Computed properties of Lu2PtCoC2 (Pmmm)

Lu2PtCoC2 was modelled from Lu2IrCoC2 (Pmmm; itself made from LuCoC by substitution) by replacing Ir by Pt.

Method
PBEsol: plane-wave DFT (VASP), gave the structure
MACE-MPA-0: machine-learned potential, relaxed for itself
r2SCAN: meta-GGA DFT (VASP), at the PBEsol geometry

Computing times, on virtual CPUs of a shared server
Method | k-points | One run
PBEsol (VASP) | 11×11×6 | 2.9 min on 2 CPUs
r2SCAN (VASP) | 11×11×6 | 5 min on 6 CPUs
MACE-MPA-0 | n/a | under 1 s on 1 CPU
One run is the wall time to compute the 6-atom cell from scratch, at fixed geometry with those k-points, plus any analysis of its bands, orbitals and charges, which differs between methods.

The density of states is a broadened average over interpolated bands, and can be 20% or more from the value at the Fermi level itself. The properties listed below are for a state with no moment on Co. The formation energy's elemental references include diamond-cubic C.

Properties
Method | Formation energy (eV/atom) | Volume per atom (Å³) | Bulk modulus (GPa) | Density of states at E_F (states/eV per atom)
PBEsol | −0.500 | 14.71 | n/a | 0.49
MACE-MPA-0 | −0.470 | 15.23 | 148 | n/a
r2SCAN | n/a | n/a | n/a | 0.42

It has no band gap in PBEsol. In GPAW, PBEsol gives a formation energy of −0.438 eV/atom.

Stability
At 0 K, MACE-MPA-0 finds it unstable, with imaginary vibration at the zone centre (down to 32i cm⁻¹).

Structure
Orthorhombic, Pmmm (No. 47), with a = 3.553 Å, b = 3.785 Å, c = 6.563 Å
C 1d (1/2, 0, 1/2), 1e (0, 1/2, 0)
Co 1f (1/2, 1/2, 0)
Lu 2q (0, 0, 0.241)
Pt 1h (1/2, 1/2, 1/2)